Relaxed structures: SnGeSi3

In SnGeSi3, every Sn atom was replaced by C or Pb. Each began in the structure of SnGeSi3, and the atoms and the lattice relaxed within its symmetry.

SnGeSi3 (R3m), relaxed in r2SCAN+rVV10:
{"group": "R3m", "cell": {"a": 4.027, "c": 49.49}, "sites": [["Ge", "3a", 0, 0, 0.0972], ["Ge", "3a", 0, 0, 0.3047], ["Si", "3a", 0, 0, 0.0486], ["Si", "3a", 0, 0, 0.4459], ["Si", "3a", 0, 0, 0.6533], ["Si", "3a", 0, 0, 0.7008], ["Si", "3a", 0, 0, 0.8514], ["Si", "3a", 0, 0, 0.8984], ["Sn", "3a", 0, 0, 0.2514], ["Sn", "3a", 0, 0, 0.4982]]}

SnGeSi3 (R3m), relaxed in HSE06:
{"group": "R3m", "cell": {"a": 4.037, "c": 49.584}, "sites": [["Ge", "3a", 0, 0, 0.0973], ["Ge", "3a", 0, 0, 0.3045], ["Si", "3a", 0, 0, 0.0486], ["Si", "3a", 0, 0, 0.4461], ["Si", "3a", 0, 0, 0.6533], ["Si", "3a", 0, 0, 0.7008], ["Si", "3a", 0, 0, 0.8513], ["Si", "3a", 0, 0, 0.8984], ["Sn", "3a", 0, 0, 0.2512], ["Sn", "3a", 0, 0, 0.4984]]}

SnGeSi3 (R3m), relaxed in HSEsol:
{"group": "R3m", "cell": {"a": 4.011, "c": 49.257}, "sites": [["Ge", "3a", 0, 0, 0.0973], ["Ge", "3a", 0, 0, 0.3045], ["Si", "3a", 0, 0, 0.0486], ["Si", "3a", 0, 0, 0.4461], ["Si", "3a", 0, 0, 0.6532], ["Si", "3a", 0, 0, 0.7008], ["Si", "3a", 0, 0, 0.8513], ["Si", "3a", 0, 0, 0.8985], ["Sn", "3a", 0, 0, 0.2513], ["Sn", "3a", 0, 0, 0.4984]]}

CGeSi3 (R3m), relaxed in r2SCAN+rVV10:
{"group": "R3m", "cell": {"a": 3.562, "c": 44.712}, "sites": [["C", "3a", 0, 0, 0.4973], ["C", "3a", 0, 0, 0.7542], ["Ge", "3a", 0, 0, 0.7091], ["Ge", "3a", 0, 0, 0.8952], ["Si", "3a", 0, 0, 0.0994], ["Si", "3a", 0, 0, 0.1516], ["Si", "3a", 0, 0, 0.3018], ["Si", "3a", 0, 0, 0.3537], ["Si", "3a", 0, 0, 0.5398], ["Si", "3a", 0, 0, 0.9479]]}

CGeSi3 (R3m), relaxed in HSE06:
{"group": "R3m", "cell": {"a": 3.569, "c": 44.682}, "sites": [["C", "3a", 0, 0, 0.4972], ["C", "3a", 0, 0, 0.7541], ["Ge", "3a", 0, 0, 0.7091], ["Ge", "3a", 0, 0, 0.8951], ["Si", "3a", 0, 0, 0.0993], ["Si", "3a", 0, 0, 0.1517], ["Si", "3a", 0, 0, 0.3018], ["Si", "3a", 0, 0, 0.3539], ["Si", "3a", 0, 0, 0.5398], ["Si", "3a", 0, 0, 0.948]]}

PbGeSi3 (R3m), relaxed in r2SCAN+rVV10:
{"group": "R3m", "cell": {"a": 4.056, "c": 50.305}, "sites": [["Ge", "3a", 0, 0, 0.0961], ["Ge", "3a", 0, 0, 0.3067], ["Pb", "3a", 0, 0, 0.2527], ["Pb", "3a", 0, 0, 0.4969], ["Si", "3a", 0, 0, 0.0481], ["Si", "3a", 0, 0, 0.444], ["Si", "3a", 0, 0, 0.6545], ["Si", "3a", 0, 0, 0.7013], ["Si", "3a", 0, 0, 0.852], ["Si", "3a", 0, 0, 0.8977]]}

PbGeSi3 (R3m), relaxed in HSE06:
{"group": "R3m", "cell": {"a": 4.076, "c": 50.221}, "sites": [["Ge", "3a", 0, 0, 0.0965], ["Ge", "3a", 0, 0, 0.306], ["Pb", "3a", 0, 0, 0.252], ["Pb", "3a", 0, 0, 0.4976], ["Si", "3a", 0, 0, 0.0483], ["Si", "3a", 0, 0, 0.4447], ["Si", "3a", 0, 0, 0.6541], ["Si", "3a", 0, 0, 0.7011], ["Si", "3a", 0, 0, 0.8518], ["Si", "3a", 0, 0, 0.8979]]}

PbGeSi3 (R3m), relaxed in HSEsol:
{"group": "R3m", "cell": {"a": 4.046, "c": 49.832}, "sites": [["Ge", "3a", 0, 0, 0.6939], ["Ge", "3a", 0, 0, 0.9035], ["Pb", "3a", 0, 0, 0.5025], ["Pb", "3a", 0, 0, 0.7478], ["Si", "3a", 0, 0, 0.102], ["Si", "3a", 0, 0, 0.1483], ["Si", "3a", 0, 0, 0.2989], ["Si", "3a", 0, 0, 0.346], ["Si", "3a", 0, 0, 0.5554], ["Si", "3a", 0, 0, 0.9517]]}

PbGeSi3 (R3m), held on the lattice of SnGeSi3, relaxed in r2SCAN+rVV10:
{"group": "R3m", "cell": {"a": 4.027, "c": 49.491}, "sites": [["Ge", "3a", 0, 0, 0.0961], ["Ge", "3a", 0, 0, 0.3069], ["Pb", "3a", 0, 0, 0.2529], ["Pb", "3a", 0, 0, 0.4968], ["Si", "3a", 0, 0, 0.0479], ["Si", "3a", 0, 0, 0.4438], ["Si", "3a", 0, 0, 0.6544], ["Si", "3a", 0, 0, 0.7015], ["Si", "3a", 0, 0, 0.8519], ["Si", "3a", 0, 0, 0.8979]]}

PbGeSi3 (R3m), held on the lattice of SnGeSi3, relaxed in HSE06:
{"group": "R3m", "cell": {"a": 4.037, "c": 49.583}, "sites": [["Ge", "3a", 0, 0, 0.6938], ["Ge", "3a", 0, 0, 0.9035], ["Pb", "3a", 0, 0, 0.5026], ["Pb", "3a", 0, 0, 0.7477], ["Si", "3a", 0, 0, 0.102], ["Si", "3a", 0, 0, 0.1483], ["Si", "3a", 0, 0, 0.2988], ["Si", "3a", 0, 0, 0.3459], ["Si", "3a", 0, 0, 0.5555], ["Si", "3a", 0, 0, 0.9518]]}
